Relaxed structures: Zr2Fe3Ga

Biaxial strain was applied to Zr2Fe3Ga in the (10-10) plane. Positive strain is tensile. Indices refer to the conventional cell of the ordered crystal (P63/mmc). The atoms and the rest of the lattice relaxed, so that the only stress is the imposed one.

Zr2Fe3Ga (P63/mmc), +0.8% biaxial strain in the (10-10) plane, spin-polarized, relaxed in PBEsol:
{"group": "Cmcm", "cell": {"a": 4.99, "b": 8.529, "c": 8.119}, "sites": [["Fe", "4c", 0, 0.1728, 0.25], ["Fe", "8g", 0.2408, 0.4138, 0.25], ["Ga", "4a", 0, 0, 0], ["Zr", "8f", 0, 0.3333, 0.5663]]}

Zr2Fe3Ga (P63/mmc), +1.6% biaxial strain in the (10-10) plane, spin-polarized, relaxed in PBEsol:
{"group": "Cmcm", "cell": {"a": 5.03, "b": 8.484, "c": 8.183}, "sites": [["Fe", "4c", 0, 0.1727, 0.25], ["Fe", "8g", 0.2409, 0.414, 0.25], ["Ga", "4a", 0, 0, 0], ["Zr", "8f", 0, 0.3334, 0.5666]]}

Zr2Fe3Ga (P63/mmc), +2.4% biaxial strain in the (10-10) plane, spin-polarized, relaxed in PBEsol:
{"group": "Cmcm", "cell": {"a": 5.07, "b": 8.44, "c": 8.248}, "sites": [["Fe", "4c", 0, 0.1725, 0.25], ["Fe", "8g", 0.2411, 0.4141, 0.25], ["Ga", "4a", 0, 0, 0], ["Zr", "8f", 0, 0.3334, 0.5669]]}

Zr2Fe3Ga (P63/mmc), +2.4% biaxial strain in the (10-10) plane, other dimensions held, spin-polarized, relaxed in PBEsol:
{"group": "Cmcm", "cell": {"a": 5.07, "b": 8.575, "c": 8.248}, "sites": [["Fe", "4c", 0, 0.1729, 0.25], ["Fe", "8g", 0.2405, 0.4139, 0.25], ["Ga", "4a", 0, 0, 0], ["Zr", "8f", 0, 0.3333, 0.5663]]}
